Orthorhombic AgPdIn2Bi2 from first principles

AgPdIn2Bi2 was modelled from AgCuIn2Bi2 (F222; itself made from AgIn2 by substitution) by replacing Cu by Pd.

r2SCAN: meta-GGA DFT (our DFT code), gave the structure
HSE06: hybrid DFT (our DFT code), relaxed for itself
PBEsol: plane-wave DFT (our DFT code), relaxed for itself
PET-MAD-S 1.6: machine-learned potential, relaxed for itself

Computing times, on virtual CPUs of a shared AMD EPYC server
Method | k-points | One run
r2SCAN (our DFT code) | 8×8×8 | 2.2 min on 1 CPU
PBEsol (our DFT code) | 8×8×8 | 67 s on 1 CPU
r2SCAN+SOC (our DFT code) | 8×8×8 | 2.1 min on 2 CPUs
MS0 (VASP) | 8×8×8 | not given
HSE06 (our DFT code) | 7×7×7 | 61 s on 8 CPUs
PET-MAD-S 1.6 | n/a | under 1 s on 1 CPU
One run is the wall time to compute the 6-atom cell from scratch, at fixed geometry with those k-points, plus any analysis of its bands, orbitals and charges, which differs between methods.

HSE06 tends to make a metal's bands too wide and its moments too large, so a GGA is often nearer to measurement. The density of states is a broadened average over interpolated bands, and can be 20% or more from the value at the Fermi level itself.

data_AgPdIn2Bi2
_symmetry_space_group_name_H-M 'F222'
_symmetry_Int_Tables_number 22
_cell_length_a 5.798
_cell_length_b 9.862
_cell_length_c 9.913
_cell_angle_alpha 90
_cell_angle_beta 90
_cell_angle_gamma 90
loop_
_atom_site_label
_atom_site_fract_x
_atom_site_fract_y
_atom_site_fract_z
Pd1 0 0 0
Ag1 0 0 0.5
In1 0.25 0.25 0.5899
Bi1 0.25 0.0884 0.25

At 0 K, r2SCAN finds no imaginary vibration at the zone centre.

Formation energy (eV/atom): r2SCAN gives −0.081, HSE06 gives −0.163, PBEsol gives −0.134, PET-MAD-S 1.6 gives −0.099
Volume per atom (Å³): r2SCAN gives 23.62, HSE06 gives 23.63, PBEsol gives 22.86, PET-MAD-S 1.6 gives 23.81
Bulk modulus (GPa): PBEsol gives 76, PET-MAD-S 1.6 gives 62
Density of states at E_F (states/eV per atom): r2SCAN gives 0.41, HSE06 gives 0.39, PBEsol gives 0.42
Highest phonon at Γ (cm⁻¹): r2SCAN gives 145, HSE06 gives 147, PBEsol gives 158, PET-MAD-S 1.6 gives 141

It has no band gap in r2SCAN. It has none in HSE06 either.